Computed properties of Na2PdZnO4 (P2/m)

The starting structure is that of NaCuO2 (C2/m), with Cu replaced by equal parts of Pd and Zn in one ordered arrangement.

Method
We optimised the atoms and lattice with plane-wave PBEsol in VASP, keeping the symmetry. We then ran G0W0@HSE06 (VASP) on the result. For comparison we relaxed it with the machine-learned potential MACE-MPA-0.

Computing times, on virtual CPUs of a shared AMD EPYC server
Method | k-points | One run
PBEsol (VASP) | 5×8×5 | not given
r2SCAN (Quantum ESPRESSO) | 5×8×5 | 4.3 min on 8 CPUs
HLE17 (VASP) | 5×8×5 | not given
HSE06 (Quantum ESPRESSO) | 3×4×3 | 9.4 min on 16 CPUs
HSEsol (VASP) | 3×5×3 | not given
G0W0@HSE06 (VASP) | 3×5×3 | not given
QSGW (VASP) | 2×3×2 | not given
MACE-MPA-0 | n/a | under 1 s on 1 CPU
PBEsol+DMFT (w2dynamics) | 12×8×6 | not given
One run is the wall time to compute the 8-atom cell from scratch, at fixed geometry with those k-points, plus any analysis of its bands, orbitals and charges, which differs between methods. Semilocal runs correct the energies, forces and stresses of HSEsol (VASP) for a coarse k-mesh, and a single run's time leaves them out. DMFT's k-points and times are for primitive cells, which can have fewer atoms, and one run covers its bands and all the iterations of its loop.

The G0W0@HSE06 k-mesh misses a band edge, which was reached by a step of 0.38 eV along the PBEsol bands.

Properties
Property | Method and value
Band gap (eV) | PBEsol gives 0.24, G0W0@HSE06 gives 2.69
Formation energy (eV/atom) | PBEsol gives −1.237, MACE-MPA-0 gives −1.269
Volume per atom (Å³) | PBEsol gives 10.85, MACE-MPA-0 gives 11.35
Bulk modulus (GPa) | PBEsol gives 112, MACE-MPA-0 gives 85
Shear modulus (GPa) | PBEsol gives 58, MACE-MPA-0 gives 44

QSGW tends to overestimate gaps. The self-consistent QSGW in the program VASP gives a band gap of 2.97 eV. Dynamical mean-field theory (PBEsol+DMFT in w2dynamics; U = 5.2 eV and J = 0.7 eV on Pd d; a static U of 8 eV on O p) describes the paramagnet at 600 K. Such results depend on U and J, and a gap is typically 0.6 eV off. The paramagnet is an insulator, whose states are 7% Pd d just below the gap and 56% just above. It has a gap of about 1.0 eV and no large unscreened d moment.

Stability
At 0 K, PBEsol finds no imaginary vibration at the zone centre.

Structure
{"space_group": "P2/m (No. 10)", "abc_angstrom": [5.405, 3.062, 5.559], "angles": [90, 109.34, 90], "sites": [["O", "2n", 0.2466, 0.5, 0.2013], ["O", "2m", 0.7149, 0, 0.2031], ["Na", "1f", 0, 0.5, 0.5], ["Na", "1g", 0.5, 0, 0.5], ["Zn", "1a", 0, 0, 0], ["Pd", "1e", 0.5, 0.5, 0]]}